Tetragonal LiBS2 from first principles

This crystal was derived from CuBS2 (I-42d) by replacing Cu by Li.

Structure relaxed by PBE in the program VASP. Also run on that structure: rSCAN (VASP). Relaxed separately: the machine-learned potential PET-OMat-S+D3(BJ).

Computing times, on virtual CPUs of a shared server
Method | k-points | One run
PBE (VASP) | 7×7×7 | 1.9 min on 1 CPU
rSCAN (VASP) | 7×7×7 | 9.5 min on 2 CPUs
PET-OMat-S+D3(BJ) | n/a | under 1 s on 1 CPU
One run is the wall time to compute the 8-atom cell from scratch, at fixed geometry with those k-points, plus any analysis of its bands, orbitals and charges, which differs between methods.

The formation energy's elemental references include the S8 molecule.

The crystal is tetragonal (I-42d). Its primitive cell in POSCAR format:
LiBS2
1.0
-2.6846 2.6846 4.1279
2.6846 -2.6846 4.1279
2.6846 2.6846 -4.1279
B S Li
2 4 2
Direct
0.5 0.5 0
0.25 0.75 0.5
0.875 0.8025 0.4275
0.1975 0.625 0.0725
0.375 0.4475 0.5725
0.5525 0.125 0.9275
0.75 0.25 0.5
0 0 0

Li has 4 S at 2.42 Å; B has 4 S at 1.94 Å.

Property | Method and value
Band gap (eV) | PBE gives 2.51, rSCAN gives 2.85
Formation energy (eV/atom) | PBE gives −0.804, PET-OMat-S+D3(BJ) gives −0.942
Volume per atom (Å³) | PBE gives 14.88, PET-OMat-S+D3(BJ) gives 14.24
Bulk modulus (GPa) | PET-OMat-S+D3(BJ) gives 75
Harmonic-mean electron mass (m_e) | PBE gives 0.430
Harmonic-mean hole mass (m_e) | PBE gives 0.49
Highest TO phonon at Γ (cm⁻¹) | PBE gives 670, PET-OMat-S+D3(BJ) gives 697

In PBE the gap is direct; the valence edge is mainly S p.

At 0 K, PBE finds no imaginary vibration at the zone centre.